Relaxed structures: CaMgIn

Films of CaMgIn with (001) faces were cut to different thicknesses. Each has the bulk's composition, and bare surfaces. Indices refer to the conventional cell of the ordered crystal (Pnma). The in-plane lattice was held at the bulk's, and all atoms relaxed.

CaMgIn (Pnma), relaxed in PBEsol:
{"group": "Pnma", "cell": {"a": 7.663, "b": 4.815, "c": 8.715}, "sites": [["Ca", "4c", 0.0125, 0.25, 0.808], ["In", "4c", 0.2257, 0.75, 0.6137], ["Mg", "4c", 0.1621, 0.25, 0.4362]]}

The (001) surface of CaMgIn (Pnma), 4.4 Å film, relaxed in r2SCAN:
6
Lattice="7.7792 0 0 0 4.8503 0 0 0 16.3423" pbc="T T F"
Ca 3.766 3.638 6.731
In 5.883 1.213 7.067
Mg 0.906 1.213 8.062
Mg 6.873 3.638 8.281
In 1.896 3.638 9.276
Ca 4.013 1.213 9.611

The (001) surface of CaMgIn (Pnma), 4.4 Å film, relaxed in PBEsol:
6
Lattice="7.6642 0 0 0 4.8138 0 0 0 16.3423" pbc="T T F"
Ca 3.669 3.61 6.754
In 5.79 1.203 7.023
Mg 0.93 1.203 7.996
Mg 6.734 3.61 8.346
In 1.874 3.61 9.319
Ca 3.995 1.203 9.588

The (001) surface of CaMgIn (Pnma), 8.7 Å film, relaxed in r2SCAN:
12
Lattice="7.7792 0 0 0 4.8503 0 0 0 20.7134" pbc="T T F"
Ca 3.816 3.638 6.771
In 5.984 1.213 7.179
Mg 1.089 1.213 7.709
Mg 6.707 3.638 8.598
In 1.775 3.638 9.296
Ca 3.968 1.213 9.785
Ca 0.079 1.213 10.928
In 5.664 3.638 11.417
Mg 2.817 3.638 12.116
Mg 4.979 1.213 13.005
In 2.094 1.213 13.534
Ca 7.705 3.638 13.943

The (001) surface of CaMgIn (Pnma), 8.7 Å film, relaxed in PBEsol:
12
Lattice="7.6642 0 0 0 4.8138 0 0 0 20.7134" pbc="T T F"
Ca 3.717 3.61 6.804
In 5.879 1.203 7.153
Mg 1.094 1.203 7.721
Mg 6.608 3.61 8.58
In 1.764 3.61 9.352
Ca 3.93 1.203 9.779
Ca 0.098 1.203 10.935
In 5.596 3.61 11.361
Mg 2.776 3.61 12.134
Mg 4.926 1.203 12.993
In 2.047 1.203 13.56
Ca 7.549 3.61 13.91

The (001) surface of CaMgIn (Pnma), 13.1 Å film, relaxed in r2SCAN:
18
Lattice="7.7792 0 0 0 4.8503 0 0 0 25.0845" pbc="T T F"
Ca 3.923 3.638 6.741
In 6.062 1.213 7.193
Mg 1.149 1.213 7.688
Mg 6.774 3.638 8.608
In 1.858 3.638 9.241
Ca 4.043 1.213 9.754
Ca 0.118 1.213 10.909
In 5.652 3.638 11.448
Mg 2.722 3.638 12.041
Mg 5.057 1.213 13.043
In 2.127 1.213 13.636
Ca 7.661 3.638 14.176
Ca 3.736 3.638 15.33
In 5.921 1.213 15.843
Mg 1.005 1.213 16.477
Mg 6.63 3.638 17.397
In 1.717 3.638 17.891
Ca 3.857 1.213 18.344

The (001) surface of CaMgIn (Pnma), 13.1 Å film, relaxed in PBEsol:
18
Lattice="7.6642 0 0 0 4.8138 0 0 0 25.0845" pbc="T T F"
Ca 3.851 3.61 6.761
In 5.983 1.203 7.176
Mg 1.176 1.203 7.692
Mg 6.683 3.61 8.611
In 1.864 3.61 9.275
Ca 4.017 1.203 9.749
Ca 0.147 1.203 10.916
In 5.589 3.61 11.42
Mg 2.677 3.61 12.063
Mg 4.987 1.203 13.022
In 2.075 1.203 13.664
Ca 7.517 3.61 14.168
Ca 3.648 3.61 15.336
In 5.8 1.203 15.809
Mg 0.981 1.203 16.473
Mg 6.489 3.61 17.393
In 1.682 3.61 17.909
Ca 3.813 1.203 18.323

The (001) surface of CaMgIn (Pnma), 17.5 Å film, relaxed in r2SCAN:
24
Lattice="7.7792 0 0 0 4.8503 0 0 0 29.4556" pbc="T T F"
Ca 3.94 3.638 6.722
In 6.067 1.213 7.202
Mg 1.141 1.213 7.676
Mg 6.749 3.638 8.628
In 1.849 3.638 9.191
Ca 4.017 1.213 9.752
Ca 0.055 1.213 10.884
In 5.573 3.638 11.458
Mg 2.644 3.638 12.031
Mg 5 1.213 13.049
In 2.052 1.213 13.607
Ca 7.589 3.638 14.155
Ca 3.699 3.638 15.3
In 5.941 1.213 15.849
Mg 1.11 1.213 16.407
Mg 6.533 3.638 17.425
In 1.683 3.638 17.998
Ca 3.945 1.213 18.571
Ca 0.127 1.213 19.704
In 5.739 3.638 20.264
Mg 2.86 3.638 20.827
Mg 5.031 1.213 21.78
In 2.177 1.213 22.254
Ca 0.05 3.638 22.734

The (001) surface of CaMgIn (Pnma), 17.5 Å film, relaxed in PBEsol:
24
Lattice="7.6642 0 0 0 4.8138 0 0 0 29.4556" pbc="T T F"
Ca 3.842 3.61 6.749
In 5.963 1.203 7.187
Mg 1.147 1.203 7.681
Mg 6.637 3.61 8.639
In 1.834 3.61 9.237
Ca 3.974 1.203 9.755
Ca 0.077 1.203 10.897
In 5.511 3.61 11.441
Mg 2.6 3.61 12.051
Mg 4.935 1.203 13.038
In 2.005 1.203 13.629
Ca 7.46 3.61 14.148
Ca 3.628 3.61 15.307
In 5.837 1.203 15.827
Mg 1.103 1.203 16.418
Mg 6.432 3.61 17.405
In 1.679 3.61 18.015
Ca 3.909 1.203 18.559
Ca 0.141 1.203 19.701
In 5.666 3.61 20.218
Mg 2.805 3.61 20.817
Mg 4.979 1.203 21.774
In 2.131 1.203 22.268
Ca 0.01 3.61 22.706
